Relaxed structures: Ga3Al2P2As3

One point defect at a time was put into Ga3Al2P2As3: P vacancy (site 2 of 2); As vacancy (next to 3 Al and 1 Ga); Al-on-As antisite (next to 3 Al and 1 Ga). The perfect cell has 30 atoms. Its lattice was held, and the atoms relaxed.

Ga3Al2P2As3 (Cm), relaxed in r2SCAN:
{"group": "Cm", "cell": {"a": 13.101, "b": 3.951, "c": 9.675, "beta": 119.51}, "sites": [["Al", "2a", 0.4001, 0, 0.5914], ["Al", "2a", 0.4961, 0.5, 0.9986], ["As", "2a", 0, 0, 0.7478], ["As", "2a", 0.1001, 0.5, 0.1506], ["As", "2a", 0.2004, 0, 0.5528], ["Ga", "2a", 0.0956, 0.5, 0.4008], ["Ga", "2a", 0.2051, 0, 0.8092], ["Ga", "2a", 0.3032, 0.5, 0.2001], ["P", "2a", 0.301, 0.5, 0.9535], ["P", "2a", 0.3984, 0, 0.3452]]}

Ga3Al2P2As3 (Cm), relaxed in PBEsol:
{"group": "Cm", "cell": {"a": 13.082, "b": 3.945, "c": 9.661, "beta": 119.52}, "sites": [["Al", "2a", 0.4, 0, 0.5907], ["Al", "2a", 0.4959, 0.5, 0.9985], ["As", "2a", 0.0002, 0, 0.7477], ["As", "2a", 0.1004, 0.5, 0.1512], ["As", "2a", 0.2004, 0, 0.5531], ["Ga", "2a", 0.0955, 0.5, 0.401], ["Ga", "2a", 0.2054, 0, 0.8097], ["Ga", "2a", 0.3033, 0.5, 0.2], ["P", "2a", 0.3008, 0.5, 0.9535], ["P", "2a", 0.3982, 0, 0.3444]]}

Ga3Al2P2As3 (Cm), relaxed in r2SCAN+D4:
{"group": "Cm", "cell": {"a": 13.053, "b": 3.936, "c": 9.639, "beta": 119.51}, "sites": [["Al", "2a", 0.4001, 0, 0.5913], ["Al", "2a", 0.4961, 0.5, 0.9986], ["As", "2a", 0, 0, 0.7478], ["As", "2a", 0.1002, 0.5, 0.1507], ["As", "2a", 0.2004, 0, 0.5529], ["Ga", "2a", 0.0956, 0.5, 0.4008], ["Ga", "2a", 0.2051, 0, 0.8093], ["Ga", "2a", 0.3032, 0.5, 0.2001], ["P", "2a", 0.301, 0.5, 0.9534], ["P", "2a", 0.3983, 0, 0.3451]]}

A neutral P vacancy (site 2 of 2) in Ga3Al2P2As3 (Cm), 30-atom cell, relaxed in r2SCAN:
29
Lattice="-6.5504 -5.9263 0.0008 -6.5504 5.9263 0.0008 4.765 0 -8.42" pbc="T T T"
As -1.292 -4.061 -7.265
As -1.292 4.061 -7.265
As -1.211 0 -7.161
Ga -5.38 -1.903 -6.808
Ga -5.38 1.903 -6.808
Ga 1.044 0 -6.373
P -4.755 -3.882 -5.537
P -4.766 0 -5.496
P -4.755 3.882 -5.537
Ga -2.412 -3.958 -5.091
Ga -2.412 3.958 -5.091
Ga -2.424 0 -5
As -1.752 -2.005 -3.76
As -8.355 0 -3.766
As -1.752 2.005 -3.76
Al -5.865 -3.897 -3.421
Al -5.895 0 -3.395
Al -5.865 3.897 -3.421
As -5.195 -1.934 -2.073
As 1.134 0 -2.143
As -5.195 1.934 -2.073
Ga -9.557 0 -1.617
Ga -2.715 -1.85 -1.462
Ga -2.715 1.85 -1.462
P -8.911 -1.941 -0.406
P -8.911 1.941 -0.406
Al -0.545 0 -0.282
Al -6.568 -1.994 -0.031
Al -6.568 1.994 -0.031

A neutral P vacancy (site 2 of 2) in Ga3Al2P2As3 (Cm), 30-atom cell, relaxed in PBEsol:
29
Lattice="-6.5408 -5.9172 0.0012 -6.5408 5.9172 0.0012 4.7586 0 -8.4075" pbc="T T T"
As -1.293 -4.073 -7.259
As -1.293 4.073 -7.259
As -1.208 0 -7.153
Ga -5.372 -1.896 -6.797
Ga -5.372 1.896 -6.797
Ga 1.065 0 -6.396
P -4.745 -3.871 -5.538
P -4.752 0 -5.488
P -4.745 3.871 -5.538
Ga -2.41 -3.948 -5.086
Ga -2.41 3.948 -5.086
Ga -2.411 0 -4.988
As -8.354 0 -3.757
As -1.749 -2.003 -3.743
As -1.749 2.003 -3.743
Al -5.848 -3.894 -3.419
Al -5.89 0 -3.392
Al -5.848 3.894 -3.419
As -5.17 -1.929 -2.068
As 1.119 0 -2.122
As -5.17 1.929 -2.068
Ga -9.551 0 -1.607
Ga -2.704 -1.832 -1.442
Ga -2.704 1.832 -1.442
P -8.9 -1.942 -0.406
P -8.9 1.942 -0.406
Al -0.603 0 -0.287
Al -6.559 -1.998 -0.032
Al -6.559 1.998 -0.032

A neutral P vacancy (site 2 of 2) in Ga3Al2P2As3 (Cm), 30-atom cell, relaxed in r2SCAN+D4:
29
Lattice="-6.5263 -5.9044 0.0008 -6.5263 5.9044 0.0008 4.7474 0 -8.3892" pbc="T T T"
As -1.29 -4.051 -7.24
As -1.29 4.051 -7.24
As -1.204 0 -7.137
Ga -5.363 -1.894 -6.784
Ga -5.363 1.894 -6.784
Ga 1.05 0 -6.365
P -4.737 -3.867 -5.522
P -4.747 0 -5.475
P -4.737 3.867 -5.522
Ga -2.403 -3.941 -5.072
Ga -2.403 3.941 -5.072
Ga -2.411 0 -4.981
As -8.327 0 -3.751
As -1.744 -1.997 -3.741
As -1.744 1.997 -3.741
Al -5.84 -3.883 -3.409
Al -5.874 0 -3.382
Al -5.84 3.883 -3.409
As -5.17 -1.927 -2.064
As 1.123 0 -2.13
As -5.17 1.927 -2.064
Ga -9.527 0 -1.61
Ga -2.703 -1.835 -1.448
Ga -2.703 1.835 -1.448
P -8.879 -1.935 -0.406
P -8.879 1.935 -0.406
Al -0.566 0 -0.283
Al -6.544 -1.988 -0.031
Al -6.544 1.988 -0.031

A neutral As vacancy (next to 3 Al and 1 Ga) in Ga3Al2P2As3 (Cm), 30-atom cell, spin-polarized, relaxed in r2SCAN:
29
Lattice="-6.5504 -5.9263 0.0008 -6.5504 5.9263 0.0008 4.765 0 -8.42" pbc="T T T"
As -1.151 -3.951 -7.187
As -1.171 0.001 -7.178
As -1.171 3.95 -7.178
Ga -5.235 1.975 -6.791
Ga -5.309 -1.944 -6.694
Ga 1.242 -0.031 -6.695
P -4.797 -3.951 -5.489
P -4.744 0.049 -5.48
P -4.744 3.902 -5.48
Ga -2.462 -3.951 -5.069
Ga -2.416 0.046 -5.037
Ga -2.416 3.905 -5.037
As -1.782 -1.985 -3.788
As -8.333 0.01 -3.787
As -1.887 1.975 -3.641
Al -5.959 -3.951 -3.398
Al -5.917 0.328 -3.41
Al -5.917 3.623 -3.41
As -5.365 -1.838 -2.17
As -5.365 5.789 -2.17
Ga -2.966 -1.961 -1.627
Ga -9.516 -0.015 -1.626
Ga -3.245 1.975 -1.462
P -8.833 1.975 -0.476
P -8.947 -1.961 -0.363
P -2.397 -0.015 -0.364
Al -6.431 1.975 -0.108
Al -6.59 -1.979 -0.044
Al -0.04 0.004 -0.045

A neutral As vacancy (next to 3 Al and 1 Ga) in Ga3Al2P2As3 (Cm), 30-atom cell, spin-polarized, relaxed in PBEsol (doubtful):
29
Lattice="-6.5408 -5.9172 0.0012 -6.5408 5.9172 0.0012 4.7586 0 -8.4075" pbc="T T T"
As -1.135 -3.945 -7.178
As -1.177 0.003 -7.166
As -1.177 3.942 -7.166
Ga -5.197 1.972 -6.798
Ga -5.31 -1.934 -6.676
Ga 1.231 -0.039 -6.677
P -4.8 -3.945 -5.479
P -4.728 0.053 -5.473
P -4.728 3.891 -5.473
Ga -2.46 -3.945 -5.061
Ga -2.406 0.059 -5.025
Ga -2.406 3.886 -5.025
As -1.767 -1.983 -3.78
As -8.308 0.01 -3.778
As -1.921 1.972 -3.586
Al -5.967 -3.945 -3.386
Al -5.89 0.368 -3.406
Al -5.89 3.577 -3.406
As -5.357 -1.82 -2.177
As -5.357 5.764 -2.177
Ga -2.958 -1.969 -1.621
Ga -9.499 -0.003 -1.62
Ga -3.347 1.972 -1.421
P -8.768 1.972 -0.484
P -8.962 -1.958 -0.36
P -2.422 -0.014 -0.361
Al -6.323 1.972 -0.175
Al -6.593 -1.982 -0.053
Al -0.052 0.009 -0.054

A neutral As vacancy (next to 3 Al and 1 Ga) in Ga3Al2P2As3 (Cm), 30-atom cell, spin-polarized, relaxed in r2SCAN+D4:
29
Lattice="-6.5263 -5.9044 0.0008 -6.5263 5.9044 0.0008 4.7474 0 -8.3892" pbc="T T T"
As -1.142 -3.936 -7.161
As -1.17 0.006 -7.155
As -1.17 3.931 -7.155
Ga -5.206 1.968 -6.772
Ga -5.294 -1.934 -6.666
Ga 1.232 -0.034 -6.667
P -4.785 -3.936 -5.467
P -4.726 0.05 -5.458
P -4.726 3.886 -5.458
Ga -2.454 -3.936 -5.051
Ga -2.405 0.048 -5.019
Ga -2.405 3.888 -5.019
As -1.774 -1.977 -3.775
As -8.3 0.009 -3.774
As -1.892 1.968 -3.614
Al -5.944 -3.936 -3.381
Al -5.893 0.337 -3.394
Al -5.893 3.599 -3.394
As -5.346 -1.828 -2.162
As -5.346 5.764 -2.162
Ga -2.954 -1.956 -1.621
Ga -9.481 -0.012 -1.62
Ga -3.256 1.968 -1.447
P -8.783 1.968 -0.479
P -8.92 -1.955 -0.361
P -2.393 -0.013 -0.362
Al -6.374 1.968 -0.142
Al -6.567 -1.973 -0.044
Al -0.041 0.004 -0.044

A neutral Al-on-As antisite (next to 3 Al and 1 Ga) in Ga3Al2P2As3 (Cm), 30-atom cell, spin-polarized, relaxed in r2SCAN:
30
Lattice="-6.5504 -5.9263 0.0008 -6.5504 5.9263 0.0008 4.765 0 -8.42" pbc="T T T"
Al -1.92 1.975 -8.308
As -1.206 -3.951 -7.164
As -1.159 0 -7.125
As -1.159 3.951 -7.125
Ga -5.279 -1.988 -6.749
Ga 1.272 0.013 -6.75
Ga -5.353 1.975 -6.747
P -4.75 -3.951 -5.511
P -4.767 0.007 -5.547
P -4.767 3.944 -5.547
Ga -2.446 -3.951 -5.059
Ga -2.46 0.033 -5.031
Ga -2.46 3.918 -5.031
As -1.847 -1.962 -3.787
As -8.397 -0.014 -3.786
As -1.777 1.975 -3.731
Al -5.99 -0.043 -3.528
Al -5.99 3.994 -3.528
Al -5.9 -3.951 -3.44
As -5.343 -1.953 -2.128
Al -5.272 1.975 -2.102
As -5.343 5.904 -2.128
Ga -2.951 -1.952 -1.603
Ga -9.501 -0.024 -1.603
Ga -2.933 1.975 -1.527
P -8.871 -1.957 -0.375
P -2.321 -0.019 -0.376
P -8.98 1.975 -0.402
Al -6.562 -1.951 -0.005
Al -6.562 5.902 -0.005

A neutral Al-on-As antisite (next to 3 Al and 1 Ga) in Ga3Al2P2As3 (Cm), 30-atom cell, spin-polarized, relaxed in PBEsol (doubtful):
30
Lattice="-6.5408 -5.9172 0.0012 -6.5408 5.9172 0.0012 4.7586 0 -8.4075" pbc="T T T"
Al -1.911 1.972 -8.32
As -1.21 -3.945 -7.151
As -1.164 0.005 -7.092
As -1.164 3.939 -7.092
Ga -5.279 -1.992 -6.747
Ga 1.261 0.019 -6.748
Ga -5.35 1.972 -6.738
P -4.743 0.003 -5.564
P -4.743 3.941 -5.564
P -4.748 -3.945 -5.509
Ga -2.451 -3.945 -5.05
Ga -2.448 0.022 -5.015
Ga -2.448 3.923 -5.015
As -1.836 -1.973 -3.764
As -8.376 0.001 -3.762
As -1.769 1.972 -3.732
Al -5.961 0.012 -3.557
Al -5.961 3.933 -3.557
Al -5.884 -3.945 -3.434
As -5.332 -1.911 -2.131
As -5.332 5.856 -2.131
Al -5.298 1.972 -2.016
Ga -2.945 -1.957 -1.585
Ga -9.486 -0.015 -1.584
Ga -2.93 1.972 -1.552
P -8.867 -1.961 -0.384
P -2.326 -0.012 -0.385
P -8.979 1.972 -0.385
Al -6.556 -1.938 -0.001
Al -6.556 5.883 -0.001

A neutral Al-on-As antisite (next to 3 Al and 1 Ga) in Ga3Al2P2As3 (Cm), 30-atom cell, spin-polarized, relaxed in r2SCAN+D4:
30
Lattice="-6.5263 -5.9044 0.0008 -6.5263 5.9044 0.0008 4.7474 0 -8.3892" pbc="T T T"
Al -1.913 1.968 -8.278
As -1.201 -3.936 -7.138
As -1.154 0 -7.097
As -1.154 3.936 -7.097
Ga -5.259 -1.981 -6.724
Ga 1.267 0.013 -6.724
Ga -5.334 1.968 -6.724
P -4.734 -3.936 -5.491
P -4.749 0.008 -5.528
P -4.749 3.929 -5.528
Ga -2.438 -3.936 -5.041
Ga -2.451 0.033 -5.013
Ga -2.451 3.904 -5.013
As -1.84 -1.955 -3.773
As -8.367 -0.013 -3.772
As -1.772 1.968 -3.716
Al -5.967 -0.037 -3.516
Al -5.967 3.974 -3.516
Al -5.878 -3.936 -3.426
As -5.323 -1.943 -2.122
Al -5.252 1.968 -2.091
As -5.323 5.879 -2.122
Ga -2.941 -1.945 -1.598
Ga -9.467 -0.024 -1.597
Ga -2.92 1.968 -1.519
P -8.839 -1.949 -0.374
P -2.312 -0.019 -0.374
P -8.948 1.968 -0.403
Al -6.537 -1.943 -0.006
Al -6.537 5.879 -0.006
